Tetragonal Ba2HfMnO6 from first principles

The starting structure is that of Sr2TiMnO6 (Pmmm), with Ti replaced by Hf, and Sr replaced by Ba.

VASP relaxed the atoms and the lattice in PBE+U, with PBE PAW potentials (O, Mn_pv, Ba_sv_GW, Hf_pv), a 520 eV cutoff, Gaussian smearing of 0.05 eV, U = 3.9 eV on Mn d and 6×6×2 k-points along the computed cell's own vectors. r2SCAN was run once at that geometry, with no U, from the same starting spins. The spins are collinear and spin–orbit coupling is left out, so no moment has an orbital part. An atom's moment is the part within a sphere round it, so the atoms' moments needn't add up to the cell's. In a test, such moments on V to Ni lay typically 0.2 to 0.4 μB from measured ordered moments. In a test, a search of spin orders like the one below ended with antiparallel spins for three in four known antiferromagnets, and with parallel ones for seven in eight ferromagnets.

Computing times, on virtual CPUs of a shared server
Method | k-points | Work | Runs | Total CPU time
PBE+U (VASP) | 6×6×2 | 1 cell of 20 atoms, relaxed | 9 | 4.8 h
r2SCAN (VASP) | 6×6×2 | 1 cell of 20 atoms, fixed geometry | 1 | 54 min
A total includes any relaxation, mostly from another method's geometry, and further runs for band edges, spin states, other properties or references, whose cells and meshes can differ.

In a metal, r2SCAN tends to overstate moments. The PBE+U formation energy is against the pure elements, each relaxed by the same method but with no U on Mn. It includes the fitted corrections of Wang et al. (2021) that the Materials Project uses: −0.687 eV for each O and −1.668 eV for each Mn. In a test on known compounds, such values lay typically 0.05 eV per atom from measured enthalpies, and over 0.18 in one case of ten. It doesn't show whether the crystal is stable against other compounds.

Net spin moment of the 20-atom cell: PBE+U gives 0.00 μB, r2SCAN gives 0.00 μB
Formation energy: PBE+U gives −3.108 eV/atom
Volume: PBE+U gives 13.84 Å³ per atom

In PBE+U the state given has antiparallel spins that cancel, and no gap or one of under 0.1 eV. Its spins started with sizes of 5 μB on Mn. The cell was doubled to hold this order. The crystal was first relaxed from a start with parallel spins, and two other patterns of signs were then tried at that geometry. The lower lay 3 meV per atom of Mn below the first state, so it was relaxed in its turn and is the one given. The first had parallel spins, with a net moment of 6.48 μB for this cell. So small a difference leaves the true order open. The relaxation kept the symmetry of the atoms and their starting spins. Any distortions of under 0.02 Å were then averaged out. The crystal started in the space group Pmmm and ended in P4/mmm. That change may belong to this one state at 0 K, and need not be seen in a sample.

The crystal is tetragonal (P4/mmm). Its 20-atom cell in fractional coordinates:
a, b, c = 4.141, 4.141, 16.148 Å; α, β, γ = 90°, 90°, 90°
O 0 0.5 0.3802
O 0 0.5 0.1198
O 0.5 0.5 0.25
O 0 0 0.25
O 0.5 0.5 0
O 0 0 0
O 0 0.5 0.8802
O 0 0.5 0.6198
O 0.5 0.5 0.75
O 0 0 0.75
O 0.5 0.5 0.5
O 0 0 0.5
Mn 0 0.5 0
Mn 0 0.5 0.5
Ba 0.5 0 0.3817
Ba 0.5 0 0.1183
Ba 0.5 0 0.8817
Ba 0.5 0 0.6183
Hf 0 0.5 0.25
Hf 0 0.5 0.75

Spin moments in μB, in the same order of atoms:
PBE+U: 0.03 −0.03 0.00 0.00 −0.11 −0.11 −0.03 0.03 0.00 0.00 0.11 0.11 3.56 −3.56 0.00 0.00 0.00 0.00 0.00 0.00
r2SCAN: −0.03 0.03 0.00 0.00 −0.01 −0.01 0.03 −0.03 0.00 0.00 0.01 0.01 3.12 −3.12 0.00 0.00 0.00 0.00 0.00 0.00